Relaxed structures: CaTi2O4

In CaTi2O4, one Ti atom in 12 was replaced by Cd, Sn or Pb. All runs used one cell of 42 atoms, in which the atoms and the lattice relaxed.

CaTi2O4 (Cmcm), relaxed in HSEsol:
{"group": "Cmcm", "cell": {"a": 3.181, "b": 9.36, "c": 9.835}, "sites": [["Ca", "4c", 0, 0.1234, 0.25], ["O", "4a", 0, 0, 0], ["O", "4c", 0, 0.4412, 0.25], ["O", "8f", 0, 0.2679, 0.6046], ["Ti", "8f", 0, 0.3792, 0.0601]]}

Cd substituting for Ti in CaTi2O4 (Cmcm), 1 in 12, relaxed in r2SCAN:
42
Lattice="4.6229 4.8916 -0.0036 -4.6229 4.8916 -0.0036 0 -0.0074 10.0973" pbc="T T T"
O 1.541 4.907 0.003
Ti 0.003 3.676 0.607
Ti 3.079 3.676 0.607
Cd -3.082 3.562 0.86
O 1.541 2.276 1.032
O -0.153 7.032 1.05
O -1.388 2.14 1.054
O -0.027 4.275 2.493
O 3.109 4.275 2.493
Ca 1.541 5.99 2.525
Ca 0.01 1.219 2.557
Ca -1.551 6.111 2.554
O -3.082 4.472 2.789
O -1.564 2.29 3.977
O 1.541 2.318 3.997
O 0.023 7.182 3.973
Ti -0.018 3.702 4.41
Ti 3.1 3.702 4.41
Ti -3.082 3.675 4.456
O 1.541 4.886 5.043
O -4.61 4.891 5.114
O -1.554 4.891 5.114
Ti -3.082 6.136 5.698
Ti -0.005 6.103 5.685
Ti 3.086 6.103 5.685
O -0.007 2.62 6.11
O -1.534 7.512 6.106
O 1.541 7.474 6.133
Ca 1.541 3.743 7.519
O -0.018 5.474 7.545
O 3.1 5.474 7.545
Ca -1.561 3.711 7.612
O -3.082 5.526 7.555
Ca 0.02 8.603 7.608
O 1.541 7.377 8.923
O 0.028 2.631 8.984
O -1.569 7.522 8.98
Ti -0.006 6.102 9.406
Ti 3.088 6.102 9.406
Ti -3.082 6.159 9.382
O 0 -0.008 9.973
O -1.541 4.884 9.97

Cd substituting for Ti in CaTi2O4 (Cmcm), 1 in 12, relaxed in PBEsol:
42
Lattice="4.5527 4.8875 -0.0027 -4.5527 4.8875 -0.0027 0 -0.0056 10.0937" pbc="T T T"
Ti 0.046 3.637 0.622
Ti 2.99 3.637 0.622
Cd -3.035 3.587 0.871
O -1.36 2.148 1.063
O 1.518 2.237 1.069
O -0.158 7.035 1.06
O -0.011 4.253 2.496
O 3.046 4.253 2.496
Ca 1.518 5.99 2.525
Ca 0 1.2 2.579
Ca -1.517 6.088 2.576
O -3.035 4.47 2.792
O -1.542 2.296 3.976
O 1.518 2.307 3.993
O 0.024 7.184 3.974
Ti -0.001 3.69 4.395
Ti 3.037 3.69 4.395
Ti -3.035 3.671 4.459
O 1.518 4.896 5.036
O -0.005 0.012 5.092
O -1.513 4.899 5.089
Ti -3.035 6.116 5.703
Ti 0.003 6.113 5.698
Ti 3.032 6.113 5.698
O -0.009 2.621 6.115
O -1.508 7.508 6.112
O 1.518 7.485 6.152
Ca 1.518 3.736 7.508
O -3.035 5.524 7.547
O -0.005 5.491 7.541
O 3.04 5.491 7.541
Ca -1.526 3.73 7.61
Ca 0.008 8.617 7.607
O 1.518 7.411 8.913
O 0.032 2.607 8.97
O -1.549 7.494 8.968
Ti -3.035 6.144 9.369
Ti 0.019 6.112 9.395
Ti 3.016 6.112 9.395
O -1.48 4.879 9.949
O 4.515 4.879 9.949
O 1.518 4.898 10.078

Sn substituting for Ti in CaTi2O4 (Cmcm), 1 in 12, relaxed in r2SCAN:
42
Lattice="4.6398 4.8942 -0.0032 -4.6398 4.8942 -0.0032 0 -0.0067 10.193" pbc="T T T"
Ti 0.026 3.676 0.595
Ti 3.067 3.676 0.595
Sn -3.093 3.611 0.811
O -1.419 2.082 1.034
O 1.547 2.25 1.027
O -0.128 6.976 1.03
O -0.042 4.257 2.502
O 3.136 4.257 2.502
Ca 0.003 1.267 2.606
Ca 1.547 5.962 2.613
Ca -1.549 6.162 2.603
O -3.093 4.619 3.049
O -1.582 2.302 4.033
O 0.036 7.196 4.03
O 1.547 2.353 4.062
Ti -0.027 3.715 4.467
Ti 3.12 3.715 4.467
Ti -3.093 3.674 4.552
O 1.547 4.904 5.074
O -1.548 4.888 5.238
O 0.002 9.782 5.235
Ti 0.002 6.108 5.755
Ti 3.092 6.108 5.755
Ti -3.093 6.151 5.764
O -0.005 2.631 6.168
O -1.542 7.525 6.164
O 1.547 7.475 6.243
Ca 1.547 3.734 7.603
O -3.093 5.549 7.606
O 0.013 5.484 7.594
O 3.08 5.484 7.594
Ca -1.551 3.732 7.667
Ca 0.004 8.627 7.664
O 0.025 2.604 9.072
O 1.547 7.442 9.086
O -1.572 7.498 9.068
Ti -3.093 6.162 9.442
Ti -0.007 6.088 9.484
Ti 3.101 6.088 9.484
O -1.475 4.818 9.887
O 4.568 4.818 9.887
O 1.547 4.852 10.092

Sn substituting for Ti in CaTi2O4 (Cmcm), 1 in 12, relaxed in PBEsol:
42
Lattice="4.5712 4.8958 -0.0049 -4.5712 4.8958 -0.0049 0 -0.0103 10.165" pbc="T T T"
Ti 0.083 3.636 0.605
Ti 2.964 3.636 0.605
Sn -3.047 3.649 0.845
O -1.389 2.102 1.042
O -0.135 6.998 1.037
O 1.524 2.205 1.069
O -0.027 4.239 2.502
O 3.074 4.239 2.502
Ca -0.009 1.244 2.618
Ca 1.524 5.954 2.594
Ca -1.515 6.14 2.613
O -3.047 4.584 2.991
O -1.558 2.307 4.017
O 1.524 2.331 4.039
O 0.034 7.203 4.012
Ti -0.009 3.705 4.435
Ti 3.056 3.705 4.435
Ti -3.047 3.668 4.532
O 1.524 4.914 5.056
O -1.51 4.901 5.18
O 4.558 4.901 5.18
Ti -3.047 6.134 5.748
Ti 0.009 6.123 5.746
Ti 3.038 6.123 5.746
O -0.007 2.627 6.155
O -1.517 7.522 6.15
O 1.524 7.493 6.232
Ca 1.524 3.732 7.56
O -3.047 5.536 7.581
O 0.018 5.503 7.571
O 3.03 5.503 7.571
Ca -0.005 8.645 7.647
Ca -1.519 3.749 7.652
O 0.036 2.588 9.031
O -1.56 7.484 9.026
O 1.524 7.462 9.03
Ti -3.047 6.146 9.407
Ti 0.016 6.113 9.448
Ti 3.032 6.113 9.448
O -1.405 4.821 9.873
O 4.452 4.821 9.873
O 1.524 4.895 10.101

Sn substituting for Ti in CaTi2O4 (Cmcm), 1 in 12, relaxed in HSE06:
42
Lattice="4.704 4.8381 -0.0038 -4.704 4.8381 -0.0038 0 -0.0078 10.1619" pbc="T T T"
O 1.568 4.831 0.015
Ti -0.015 3.652 0.563
Ti 3.151 3.652 0.563
Sn -3.136 3.468 0.814
O -1.348 2.02 0.972
O 1.568 2.244 0.97
O -0.22 6.858 0.968
O -0.048 4.217 2.496
O 3.184 4.217 2.496
Ca 0.014 1.283 2.589
Ca 1.568 5.914 2.589
Ca -1.582 6.121 2.585
O -3.136 4.626 3.061
O -1.61 2.287 4.017
O 1.568 2.36 4.049
O 0.042 7.125 4.013
Ti -0.026 3.71 4.447
Ti 3.162 3.71 4.447
Ti -3.136 3.727 4.585
O 1.568 4.778 5.208
O -1.549 4.784 5.337
O -0.019 9.622 5.334
Ti -0.004 6.05 5.684
Ti 3.14 6.05 5.684
Ti -3.136 6.073 5.709
O -0.038 2.591 6.099
O -1.53 7.429 6.095
O 1.568 7.365 6.201
Ca 1.568 3.707 7.468
Ca -1.583 3.661 7.629
O -0.006 5.393 7.596
O 3.142 5.393 7.596
O -3.136 5.492 7.617
Ca 0.015 8.499 7.625
O 0.083 2.602 9.02
O -1.651 7.44 9.017
O 1.568 7.285 9.067
Ti -0.02 5.95 9.447
Ti 3.156 5.95 9.447
Ti -3.136 6.14 9.386
O -4.638 4.795 9.906
O -1.634 4.795 9.906

Pb substituting for Ti in CaTi2O4 (Cmcm), 1 in 12, relaxed in r2SCAN:
42
Lattice="4.6228 4.9256 0.0074 -4.6228 4.9256 0.0074 0 0.0154 10.2239" pbc="T T T"
Ti 0.069 3.652 0.601
Ti 3.013 3.652 0.601
O -1.345 2.053 1.03
O 1.541 2.22 1.043
Pb -3.082 3.679 0.964
O -0.196 6.978 1.038
O -0.046 4.268 2.511
O 3.128 4.268 2.511
Ca 1.541 5.962 2.611
Ca -0.009 1.31 2.666
Ca -1.532 6.235 2.673
O -3.082 4.703 3.085
O -1.593 2.345 4.047
O 1.541 2.392 4.091
O 0.052 7.271 4.054
Ti -0.026 3.759 4.489
Ti 3.108 3.759 4.489
Ti -3.082 3.715 4.586
O 1.541 4.954 5.1
O -0.003 0.024 5.247
O -1.538 4.949 5.254
Ti -3.082 6.204 5.798
Ti 0.007 6.17 5.787
Ti 3.074 6.17 5.787
O -0.012 2.665 6.188
O -1.529 7.59 6.196
O 1.541 7.549 6.268
Ca 1.541 3.782 7.606
O 0.009 5.537 7.621
O 3.073 5.537 7.621
O -3.082 5.584 7.633
Ca -1.545 3.777 7.709
Ca 0.004 8.702 7.717
O 0.04 2.638 9.085
O 1.541 7.452 9.058
O -1.581 7.564 9.092
Ti -3.082 6.211 9.454
Ti 0.003 6.169 9.509
Ti 3.079 6.169 9.509
O -1.434 4.87 9.925
O 4.516 4.87 9.925
O 1.541 4.939 10.165

Pb substituting for Ti in CaTi2O4 (Cmcm), 1 in 12, relaxed in PBEsol:
42
Lattice="4.5623 4.9106 0.0076 -4.5623 4.9106 0.0076 0 0.0158 10.2179" pbc="T T T"
Ti 0.102 3.604 0.6
Ti 2.94 3.604 0.6
O -1.327 2.05 1.036
Pb -3.042 3.685 0.986
O -0.194 6.961 1.043
O 1.521 2.181 1.095
O -0.041 4.236 2.528
O 3.082 4.236 2.528
Ca 1.521 5.923 2.602
Ca -0.017 1.296 2.68
Ca -1.503 6.207 2.688
O -3.042 4.681 3.08
O -1.574 2.341 4.047
O 1.521 2.374 4.088
O 0.053 7.251 4.055
Ti -0.014 3.743 4.465
Ti 3.056 3.743 4.465
Ti -3.042 3.695 4.585
O 1.521 4.946 5.1
O -0.014 0.03 5.226
O -1.506 4.94 5.234
Ti -3.042 6.171 5.801
Ti 0.012 6.163 5.797
Ti 3.029 6.163 5.797
O -0.018 2.655 6.185
O -1.503 7.566 6.192
O 1.521 7.537 6.28
Ca 1.521 3.767 7.573
O 0.019 5.532 7.614
O 3.023 5.532 7.614
O -3.042 5.583 7.619
Ca -1.52 3.787 7.708
Ca 0 8.697 7.715
O 1.521 7.455 9.033
O 0.044 2.618 9.06
O -1.565 7.529 9.068
Ti -3.042 6.208 9.45
Ti 0.039 6.153 9.501
Ti 3.002 6.153 9.501
O -1.418 4.88 9.902
O 4.459 4.88 9.902
O 1.521 4.932 10.173

Pb substituting for Ti in CaTi2O4 (Cmcm), 1 in 12, relaxed in HSE06:
42
Lattice="4.7083 4.8516 0.001 -4.7083 4.8516 0.001 0 0.0018 10.169" pbc="T T T"
O 1.569 4.831 0.035
Ti -0.022 3.663 0.539
Ti 3.161 3.663 0.539
O -1.347 1.993 0.983
O 1.569 2.243 0.961
Pb -3.139 3.521 0.973
O -0.222 6.844 0.984
O -0.071 4.211 2.506
O 3.209 4.211 2.506
Ca 0.008 1.331 2.609
Ca 1.569 5.849 2.605
Ca -1.578 6.183 2.61
O -3.139 4.668 3.069
O -1.628 2.3 4.019
O 0.059 7.151 4.02
O 1.569 2.379 4.062
Ti -0.038 3.728 4.46
Ti 3.177 3.728 4.46
Ti -3.139 3.737 4.603
O 1.569 4.796 5.195
O -1.558 4.808 5.346
O -0.012 9.66 5.347
Ti -3.139 6.098 5.716
Ti -0.001 6.07 5.699
Ti 3.14 6.07 5.699
O -0.046 2.605 6.102
O -1.523 7.456 6.103
O 1.569 7.397 6.203
Ca 1.569 3.71 7.476
O -0.001 5.404 7.59
O 3.14 5.404 7.59
O -3.139 5.53 7.618
Ca -1.591 3.688 7.65
Ca 0.021 8.54 7.651
O 0.072 2.623 9.027
O 1.569 7.265 9.023
O -1.642 7.475 9.028
Ti 0.009 5.992 9.449
Ti 3.13 5.992 9.449
Ti -3.139 6.151 9.401
O -4.66 4.846 9.885
O -1.617 4.846 9.885
